YRu2Sb2 (I4/mmm)

YRu2Sb2 was built from LaRu2Sb2 (I4/mmm) by replacing La by Y.

We optimised the atoms and lattice with plane-wave r2SCAN in our DFT code, keeping the symmetry. For comparison we relaxed it with the hybrid HSE06 (our DFT code).

Computing times, on virtual CPUs of a shared AMD EPYC server
Method | k-points | One run
r2SCAN (our DFT code) | 8×8×8 | 37 s on 1 CPU
MS-PBEl (VASP) | 8×8×8 | not given
revTPSS (VASP) | 8×8×8 | not given
HSE06 (our DFT code) | 7×7×7 | 41 s on 4 CPUs
HSEsol (our DFT code) | 7×7×7 | 39 s on 4 CPUs
PBEsol+DMFT (w2dynamics) | 8×8×8 | not given
One run is the wall time to compute the 5-atom cell from scratch, at fixed geometry with those k-points, plus any analysis of its bands, orbitals and charges, which differs between methods. DMFT's k-points and times are for primitive cells, which can have fewer atoms, and one run covers its bands and all the iterations of its loop.

A machine-learned potential finds that this structure, once disturbed, distorts and gains at least 6 meV per atom. The plasma energy is the unscreened one, from the bands' slopes on the Fermi surface, which was sampled on a fine grid of its own, and not on the k-mesh. It is not the plasmon's energy, which is shifted by transitions between bands. Among metals that have been measured, Drude fits to optical data mostly come within 10% of such values for simple and noble metals. They are up to about 40% lower for transition metals and their compounds, and lower still for strongly correlated ones. The mean over directions is a root mean square, and can be far from the value in any one direction: here the values in the basal plane and along c differ by a factor of up to 1.6. The product ρλ of resistivity and mean free path follows from the Fermi surface alone, which was sampled on a fine grid of its own, and not on the k-mesh. It assumes one mean free path λ for all electrons, and gives neither ρ nor λ by itself. The smaller it is, the less resistivity a thin film's or wire's surfaces add. As a guide to real films it is rough: among metals that have been measured, fits to resistivity against thickness match it for some, and are larger for most, at times tenfold. The mean over directions is a harmonic one, and can be far from the value in any one direction: here the values in the basal plane and along c differ by a factor of up to 2.1. HSE06 tends to make a metal's bands too wide and its moments too large, so a GGA is often nearer to measurement.

data_YRu2Sb2
_symmetry_space_group_name_H-M 'I4/mmm'
_symmetry_Int_Tables_number 139
_cell_length_a 4.388
_cell_length_b 4.388
_cell_length_c 10.89
_cell_angle_alpha 90
_cell_angle_beta 90
_cell_angle_gamma 90
loop_
_atom_site_label
_atom_site_fract_x
_atom_site_fract_y
_atom_site_fract_z
Ru1 0 0.5 0.25
Sb1 0 0 0.3702
Y1 0 0 0

At 0 K, r2SCAN finds no imaginary vibration at the zone centre, though the machine-learned potential PET-OMat-S finds it unstable, with imaginary vibration in a supercell of 40 atoms (down to 37i cm⁻¹).

Formation energy (eV/atom): r2SCAN gives −0.473, HSE06 gives −0.607
Volume per atom (Å³): r2SCAN gives 20.97, HSE06 gives 20.64
Drude plasma energy (mean over directions), in eV: r2SCAN gives 3.77
Resistivity times mean free path, ρλ (mean over directions), in 10⁻¹⁶ Ω m²: r2SCAN gives 19.6

It has no band gap in r2SCAN, and the states at the Fermi level are mainly Ru d and Y d. It has none in HSE06 or HSEsol either. Dynamical mean-field theory (PBEsol+DMFT in w2dynamics; U = 4.7 eV and J = 0.62 eV on Ru d; a static U of 2 eV on Sb p) describes the paramagnet at 600 K. Such results depend on U and J, and some true Mott insulators stay metals. The paramagnet is a Fermi liquid. It has a mass enhancement of 1.1 and no large unscreened d moment.